Relaxed structures: HfTaNbC3

One point defect at a time was put into HfTaNbC3: C vacancy (next to 1 Hf, 1 Nb and 4 Ta); Nb vacancy; Hf-on-Nb antisite. The perfect cell has 30 atoms. Its lattice was held, and the atoms relaxed.

A neutral C vacancy (next to 1 Hf, 1 Nb and 4 Ta) in HfTaNbC3 (I4mm), 30-atom cell, relaxed in PBE (VASP):
{"group": "I4", "cell": {"a": 7.168, "c": 13.583}, "sites": [["C", "2a", 0, 0, 0.2338], ["C", "2a", 0, 0, 0.5686], ["C", "8c", 0.0998, 0.7008, 0.0649], ["C", "8c", 0.1001, 0.7012, 0.7364], ["C", "8c", 0.1002, 0.6986, 0.3986], ["Hf", "2a", 0, 0, 0.0717], ["Hf", "8c", 0.1024, 0.6986, 0.5676], ["Nb", "2a", 0, 0, 0.7284], ["Nb", "8c", 0.1049, 0.6959, 0.233], ["Ta", "2a", 0, 0, 0.3985], ["Ta", "8c", 0.1099, 0.6855, 0.8996]]}

A neutral Nb vacancy in HfTaNbC3 (I4mm), 30-atom cell, relaxed in PBE (VASP):
{"group": "I4", "cell": {"a": 7.168, "c": 13.583}, "sites": [["C", "2a", 0, 0, 0.036], ["C", "2a", 0, 0, 0.3552], ["C", "2a", 0, 0, 0.7014], ["C", "8c", 0.1007, 0.6929, 0.5369], ["C", "8c", 0.1008, 0.7, 0.8671], ["C", "8c", 0.1018, 0.6997, 0.1975], ["Hf", "2a", 0, 0, 0.8711], ["Hf", "8c", 0.0978, 0.7029, 0.3681], ["Nb", "8c", 0.115, 0.6974, 0.0344], ["Ta", "2a", 0, 0, 0.197], ["Ta", "8c", 0.0961, 0.705, 0.6976]]}

A neutral Hf-on-Nb antisite in HfTaNbC3 (I4mm), 30-atom cell, relaxed in PBE (VASP):
{"group": "I4", "cell": {"a": 7.168, "c": 13.583}, "sites": [["C", "2a", 0, 0, 0.0355], ["C", "2a", 0, 0, 0.3642], ["C", "2a", 0, 0, 0.6997], ["C", "8c", 0.0997, 0.6967, 0.5359], ["C", "8c", 0.0997, 0.7004, 0.1985], ["C", "8c", 0.0998, 0.7004, 0.8654], ["Hf", "2a", 0, 0, 0.5333], ["Hf", "2a", 0, 0, 0.868], ["Hf", "8c", 0.0998, 0.6994, 0.3668], ["Nb", "8c", 0.1006, 0.7012, 0.0335], ["Ta", "2a", 0, 0, 0.1984], ["Ta", "8c", 0.1005, 0.6993, 0.7002]]}
